Computed properties of AlIn3Ge4O14 (R-3m)

AlIn3Ge4O14 was derived from In2Ge2O7 (Fd-3m) by replacing 25% of the In by Al in an ordered pattern.

Structure relaxed by HSE06 in the program VASP. Relaxed separately: r2SCAN (VASP), the machine-learned potential MACE-MPA-0 and TM (VASP).

Computing times, on virtual CPUs of a shared Intel Xeon server
Method | k-points | One run
HSE06 (VASP) | 2×2×2 | 6.7 min on 16 CPUs
r2SCAN (VASP) | 4×4×4 | 2.6 min on 4 CPUs
TM (VASP) | 4×4×4 | 3.1 min on 6 CPUs
RS-DDH (VASP) | 2×2×2 | 4.1 min on 16 CPUs
MACE-MPA-0 | n/a | under 1 s on 1 CPU
One run is the wall time to compute the 22-atom cell from scratch, at fixed geometry with those k-points, plus any analysis of its bands, orbitals and charges, which differs between methods. One run of RS-DDH (VASP) leaves out the run for its permittivity. Semilocal runs correct the energies, forces and stresses of HSE06 (VASP) for a coarse k-mesh, and a single run's time leaves them out.

A machine-learned potential finds that this structure, once disturbed, distorts and gains at least 23 meV per atom. TM is Tao and Mo's meta-GGA, which comes from an expansion of the density matrix. TM typically makes a semiconductor's gap 1.0 eV too narrow. The HSE06 k-mesh is coarse, which can put its gap about 0.1 eV off.

Band gap (eV): HSE06 gives 3.36, r2SCAN gives 2.23, TM gives 1.62
Formation energy (eV/atom): HSE06 gives −1.805, r2SCAN gives −1.963, MACE-MPA-0 gives −1.846, TM gives −1.880
Volume per atom (Å³): HSE06 gives 10.12, r2SCAN gives 10.21, MACE-MPA-0 gives 10.55, TM gives 10.33
Bulk modulus (GPa): MACE-MPA-0 gives 187
Harmonic-mean electron mass (m_e): r2SCAN gives 0.243, TM gives 0.210
Harmonic-mean hole mass (m_e): r2SCAN gives 2.11, TM gives 2.12

In HSE06 the gap is indirect; the conduction edge is mainly In s and O s.

At 0 K, MACE-MPA-0 finds it unstable, with imaginary vibration at the zone centre (down to 272i cm⁻¹).

Trigonal, R-3m (No. 166, hexagonal axes), with a = 6.805 Å, c = 16.648 Å
O 6c (0, 0, 0.3883), 18h (0.2771, 0.1385, 0.0558), 18h (0.1379, 0.2758, 0.1905)
Ge 3a (0, 0, 0), 9d (0, 1/2, 1/2)
Al 3b (0, 0, 1/2)
In 9e (0, 1/2, 0)

Al has 8 O at 1.86 to 2.34 Å; In has 8 O at 2.17 to 2.40 Å; Ge has 6 O at 1.86 to 1.88 Å.